Relaxed structures: GaAl5

One point defect at a time was put into GaAl5: Al vacancy (site 3 of 3); Al-on-Ga antisite. The perfect cell has 36 atoms. Its lattice was held, and the atoms relaxed.

A neutral Al vacancy (site 3 of 3) in GaAl5 (C2/m), 36-atom cell, relaxed in PBEsol (GPAW):
{"group": "C2/m", "cell": {"a": 14.686, "b": 8.735, "c": 11.225, "beta": 124.7}, "sites": [["Al", "2c", 0, 0, 0.5], ["Al", "4g", 0, 0.3317, 0], ["Al", "4h", 0, 0.3335, 0.5], ["Al", "4i", 0.1673, 0.5, 0.2501], ["Al", "4i", 0.1684, 0.5, 0.0013], ["Al", "4i", 0.1692, 0.5, 0.7516], ["Al", "4i", 0.1693, 0.5, 0.5038], ["Al", "8j", 0.1636, 0.1645, 0.2451], ["Al", "8j", 0.1655, 0.1654, 0.0011], ["Al", "8j", 0.1668, 0.1669, 0.7502], ["Al", "8j", 0.1684, 0.1671, 0.5027], ["Ga", "4i", 0.0008, 0, 0.7587], ["Ga", "8j", 0.0001, 0.3339, 0.2506]]}

A neutral Al-on-Ga antisite in GaAl5 (C2/m), 36-atom cell, relaxed in PBEsol (GPAW):
{"group": "C2/m", "cell": {"a": 14.686, "b": 8.735, "c": 11.225, "beta": 124.7}, "sites": [["Al", "2a", 0, 0, 0], ["Al", "4i", 0.0003, 0, 0.7506], ["Al", "4i", 0.1665, 0.5, 0.9999], ["Al", "4i", 0.1673, 0.5, 0.7513], ["Al", "4i", 0.1675, 0.5, 0.5003], ["Al", "4i", 0.1676, 0.5, 0.2513], ["Al", "8j", 0.0002, 0.3331, 0.2504], ["Al", "8j", 0.1673, 0.1655, 0.0001], ["Al", "8j", 0.1676, 0.1667, 0.5004], ["Al", "8j", 0.1677, 0.1656, 0.2512], ["Al", "8j", 0.1686, 0.1669, 0.7523], ["Ga", "2c", 0, 0, 0.5], ["Ga", "4g", 0, 0.3306, 0], ["Ga", "4h", 0, 0.3331, 0.5]]}
